Tetragonal Nb2MoCo6Al3 from first principles

Nb2MoCo6Al3 was derived from Ti2MoCo6Al3 (P4/mmm; itself made from TiCo2Al by substitution) by replacing Ti by Nb.

Method
VASP relaxed the cell in PBEsol, with PBE PAW potentials (Al, Co, Nb_sv, Mo_sv), a 450 eV cutoff, Gaussian smearing of 0.1 eV. That geometry also served for r2SCAN (GPAW) and mBEEF (VASP). A copy was also relaxed with the machine-learned potential MACE-MPA-0.

Computing times, on virtual CPUs of a shared Intel Xeon server
Method | k-points | One run
PBEsol (VASP) | 12×12×2 | not given
r2SCAN (GPAW) | 12×12×2 | 7.2 min on 8 CPUs
mBEEF (VASP) | 12×12×2 | not given
MACE-MPA-0 | n/a | under 1 s on 1 CPU
One run is the wall time to compute the 12-atom cell from scratch, at fixed geometry with those k-points, plus any analysis of its bands, orbitals and charges, which differs between methods.

The properties listed below are for a state with no moment on Co. mBEEF is a meta-GGA that was fitted to molecules, solids and adsorption together. The density of states is a broadened average over interpolated bands, and can be 20% or more from the value at the Fermi level itself.

Structure
The crystal is tetragonal (P4/mmm). Its primitive cell in POSCAR format:
Nb2MoCo6Al3
1.0
2.7365 0 0
0 2.7365 0
0 0 19.5825
Al Nb Co Mo
3 2 6 1
Direct
0 0 0.6653
0 0 0
0 0 0.3347
0 0 0.8323
0 0 0.1677
0.5 0.5 0.7401
0.5 0.5 0.9243
0.5 0.5 0.0757
0.5 0.5 0.2599
0.5 0.5 0.4119
0.5 0.5 0.5881
0 0 0.5

Properties
Formation energy (eV/atom): PBEsol gives −0.362, MACE-MPA-0 gives −0.336
Volume per atom (Å³): PBEsol gives 12.22, MACE-MPA-0 gives 12.76
Bulk modulus (GPa): MACE-MPA-0 gives 214
Density of states within 0.4 eV of E_F (states/eV per atom): PBEsol gives 0.71, r2SCAN gives 0.61, mBEEF gives 0.59

It has no band gap in PBEsol, and the states at the Fermi level are mainly Co d.

Stability
At 0 K, MACE-MPA-0 finds no imaginary vibration in a supercell of 48 atoms.